Computed properties of Ba4La2AlInO2 (I4/mmm)

Ba4La2AlInO2 was derived from Ca2LaAlO (P4/mmm) by replacing 50% of the Al by In in an ordered pattern, then replacing Ca by Ba.

Structure relaxed by r2SCAN in our DFT code. Relaxed separately: the hybrid HSE06 (our DFT code) and PBEsol (our DFT code).

Computing times, on virtual CPUs of a shared AMD EPYC server
Method | k-points | One run
r2SCAN (our DFT code) | 6×6×6 | 64 s on 1 CPU
r2SCAN (VASP) | 6×6×6 | not given
PBEsol (our DFT code) | 6×6×6 | 39 s on 1 CPU
r2SCAN (our DFT code, second run) | 6×6×6 | 44 s on 1 CPU
HSE06 (our DFT code) | 6×6×6 | 2.5 min on 8 CPUs
HISS (our DFT code) | 6×6×6 | 2.9 min on 8 CPUs
One run is the wall time to compute the 10-atom cell from scratch, at fixed geometry with those k-points, plus any analysis of its bands, orbitals and charges, which differs between methods.

A machine-learned potential finds that this structure, once disturbed, distorts and gains at least 34 meV per atom. HSE06 tends to make a metal's bands too wide and its moments too large, so a GGA is often nearer to measurement. The density of states is a broadened average over interpolated bands, and can be 20% or more from the value at the Fermi level itself.

Property | Method and value
Formation energy (eV/atom) | r2SCAN gives −1.305, HSE06 gives −1.194, PBEsol gives −1.205
Volume per atom (Å³) | r2SCAN gives 30.34, HSE06 gives 30.31, PBEsol gives 28.86
Bulk modulus (GPa) | HSE06 gives 43, PBEsol gives 45
Density of states at E_F (states/eV per atom) | r2SCAN gives 0.73, HSE06 gives 0.60, PBEsol gives 0.81

It has no band gap in r2SCAN. It has none in HSE06 or HISS either.

At 0 K, r2SCAN finds it unstable, with imaginary vibration at the zone centre (down to 56i cm⁻¹).

The crystal is tetragonal (I4/mmm). Its primitive cell in JSON:
{"lattice_angstrom": [[-5.4501, 5.4501, 0.0], [-5.4501, -5.4501, 0.0], [5.4501, 0.0, 5.1079]], "species": ["O", "O", "In", "Al", "Ba", "Ba", "Ba", "Ba", "La", "La"], "fractional": [[0.25, 0.25, 0.5], [0.75, 0.75, 0.5], [0.0, 0.5, 0.0], [0.5, 0.0, 0.0], [0.5, 0.0, 0.5], [0.0, 0.5, 0.5], [0.0, 0.0, 0.5], [0.5, 0.5, 0.5], [0.0, 0.0, 0.0], [0.5, 0.5, 0.0]]}